Relaxed structures: HfNbN2

One point defect at a time was put into HfNbN2: N vacancy (next to 4 Hf and 2 Nb); Hf-on-Nb antisite. The perfect cell has 32 atoms. Its lattice was held, and the atoms relaxed.

A neutral N vacancy (next to 4 Hf and 2 Nb) in HfNbN2 (Pbcm), 32-atom cell, relaxed in r2SCAN:
31
Lattice="0 5.2878 5.5083 0 -5.2878 5.5083 6.1142 5.2878 0" pbc="T T T"
Hf 0.773 0.435 1.383
Nb 2.334 3.084 1.364
N 2.305 1.33 2.749
N 0.773 -1.322 2.754
N 3.821 3.966 2.754
N 5.33 6.62 2.802
Hf 0.773 -3.079 4.125
Nb 2.297 -0.437 4.138
Hf 0.812 2.23 4.127
Nb 3.809 2.19 4.12
Nb 2.334 4.848 4.145
Hf 5.334 4.848 4.139
N 0.794 -1.344 5.512
N 3.8 -1.297 5.51
N 2.342 1.322 5.508
N 5.331 1.322 5.508
N 3.8 3.941 5.506
N 0.794 3.988 5.505
N 2.282 6.61 5.508
Hf 0.812 0.414 6.89
Nb 3.809 0.454 6.896
Nb 2.297 3.081 6.879
Hf 5.33 3.089 6.893
Nb 3.763 5.711 6.856
Hf 5.334 8.372 6.877
N 5.33 6.6 8.215
N 0.793 -1.322 8.262
N 2.305 1.314 8.268
N 3.801 3.966 8.262
Hf 5.33 4.842 9.632
Nb 3.763 2.22 9.669

A neutral N vacancy (next to 4 Hf and 2 Nb) in HfNbN2 (Pbcm), 32-atom cell, relaxed in PBEsol:
31
Lattice="0 5.2611 5.4586 0 -5.2611 5.4586 6.0808 5.2611 0" pbc="T T T"
Hf 0.765 0.438 1.372
Nb 2.317 3.063 1.351
N 0.777 -1.315 2.729
N 2.299 1.323 2.727
N 3.792 3.946 2.729
N 5.294 6.586 2.779
Hf 0.765 -3.069 4.087
Nb 2.28 -0.433 4.102
Hf 0.804 2.216 4.088
Nb 3.792 2.182 4.083
Nb 2.317 4.829 4.108
Hf 5.305 4.819 4.101
N 0.795 -1.335 5.462
N 3.775 -1.294 5.459
N 2.333 1.315 5.459
N 5.293 1.315 5.459
N 3.775 3.925 5.458
N 0.795 3.966 5.455
N 2.282 6.576 5.459
Hf 0.804 0.415 6.83
Nb 3.792 0.449 6.835
Nb 2.28 3.064 6.816
Hf 5.304 3.076 6.833
Nb 3.746 5.681 6.802
Hf 5.305 8.334 6.816
N 5.294 6.567 8.138
N 0.802 -1.315 8.188
N 2.299 1.308 8.19
N 3.767 3.946 8.188
Hf 5.304 4.815 9.542
Nb 3.746 2.211 9.574

A neutral Hf-on-Nb antisite in HfNbN2 (Pbcm), 32-atom cell, relaxed in r2SCAN:
32
Lattice="0 5.2878 5.5083 0 -5.2878 5.5083 6.1142 5.2878 0" pbc="T T T"
Hf 0.781 0.409 1.377
Hf 2.326 3.099 1.377
N 0.785 -1.326 2.759
N 2.3 1.305 2.759
N 3.823 3.972 2.759
N 5.338 6.613 2.757
Hf 0.78 -3.073 4.137
Nb 2.324 -0.442 4.134
Hf 0.78 2.215 4.125
Nb 3.796 2.186 4.123
Nb 2.324 4.846 4.128
Hf 5.329 4.858 4.129
N 0.769 -1.318 5.509
N 3.823 -1.316 5.503
N 2.306 1.33 5.505
N 5.338 1.326 5.505
N 0.785 3.962 5.504
N 3.801 3.959 5.5
N 2.3 6.593 5.503
N 5.336 6.609 5.508
Hf 0.773 0.439 6.885
Nb 3.799 0.483 6.885
Nb 2.323 3.093 6.885
Hf 5.305 3.077 6.885
Nb 3.8 5.721 6.885
Hf 5.347 8.361 6.885
N 0.769 -1.318 8.262
N 2.306 1.33 8.266
N 3.801 3.959 8.271
N 5.336 6.609 8.262
Nb 3.796 2.186 9.647
Hf 5.329 4.858 9.642

A neutral Hf-on-Nb antisite in HfNbN2 (Pbcm), 32-atom cell, relaxed in PBEsol:
32
Lattice="0 5.2611 5.4586 0 -5.2611 5.4586 6.0808 5.2611 0" pbc="T T T"
Hf 0.774 0.414 1.365
Hf 2.306 3.076 1.365
N 0.789 -1.319 2.734
N 2.298 1.293 2.738
N 3.796 3.954 2.737
N 5.299 6.58 2.732
Hf 0.773 -3.062 4.099
Nb 2.305 -0.438 4.098
Hf 0.773 2.199 4.089
Nb 3.78 2.181 4.088
Nb 2.305 4.823 4.09
Hf 5.303 4.831 4.093
N 0.77 -1.308 5.455
N 3.796 -1.307 5.451
N 2.302 1.323 5.456
N 5.299 1.319 5.456
N 0.789 3.942 5.454
N 3.772 3.939 5.452
N 2.298 6.554 5.45
N 5.297 6.577 5.459
Hf 0.766 0.441 6.823
Nb 3.785 0.471 6.823
Nb 2.305 3.073 6.823
Hf 5.285 3.064 6.823
Nb 3.782 5.687 6.823
Hf 5.319 8.324 6.823
N 0.77 -1.308 8.192
N 2.302 1.323 8.191
N 3.772 3.939 8.195
N 5.297 6.577 8.188
Nb 3.78 2.181 9.559
Hf 5.303 4.831 9.554
